Crystal record: Mg2Zn2Si4P5N3 (P1)

This crystal was derived from MgZnSi2N4 (P21; itself made from MgSiN2 by substitution) by replacing 62.5% of the N by P in an ordered pattern.

The DFT code relaxed the cell in PBE, with the DFT code's soft PAW datasets, plane waves to 420 eV, Gaussian smearing of 0.02 eV. That geometry also served for the hybrid HSE06. A copy was also relaxed with the machine-learned potential SevenNet-l3i5.

Computing times, on virtual CPUs of a shared Intel Xeon (Granite Rapids) server
Method | k-points | One run
PBE | 5×5×4 | 3.8 min on 1 CPU
r2SCAN | 5×5×4 | 2.9 min on 1 CPU
HSE06 | 3×3×2 | 9.8 min on 1 CPU
SevenNet-l3i5 | n/a | under 1 s on 1 CPU
One run is the wall time to compute the 16-atom cell from scratch, at fixed geometry with those k-points, plus any analysis of its bands, orbitals and charges, which differs between methods.

The HSE06 k-mesh misses a band edge, which was reached by a step of 0.30 eV along the PBE bands. The formation energy's elemental references include orthorhombic P.

The crystal is triclinic, P1 (No. 1), with a = 5.643 Å, b = 6.247 Å, c = 7.344 Å, α = 89.7°, β = 89.3°, γ = 89.0°. Its sites are P (0.411, 0.396, 0.156), (0.902, 0.597, 0.860), (0.892, 0.115, 0.627), (0.395, 0.896, 0.372), (0.372, 0.960, 0.877); N (0.351, 0.455, 0.583), (0.858, 0.044, 0.109), (0.857, 0.556, 0.411); Mg (0.950, 0.377, 0.161), (0.448, 0.564, 0.842); Si (0.981, 0.948, 0.901), (0.546, 0.061, 0.130), (0.536, 0.560, 0.407), (0.032, 0.453, 0.595); Zn (0.478, 0.140, 0.611), (0.976, 0.880, 0.357).

Method | Band gap (eV) | Formation energy (eV/atom) | Volume per atom (Å³) | Harmonic-mean electron mass (m_e)
PBE | 1.10 | −0.487 | 16.18 | 0.281
HSE06 | 1.97 | n/a | n/a | n/a
SevenNet-l3i5 | n/a | −0.498 | 16.25 | n/a

In PBE the gap is indirect; the valence edge is mainly P p.

Its PBE energy of mixing from MgZnSi2N4 and MgZnSi2P4 in the P21 structure is +107 meV/atom.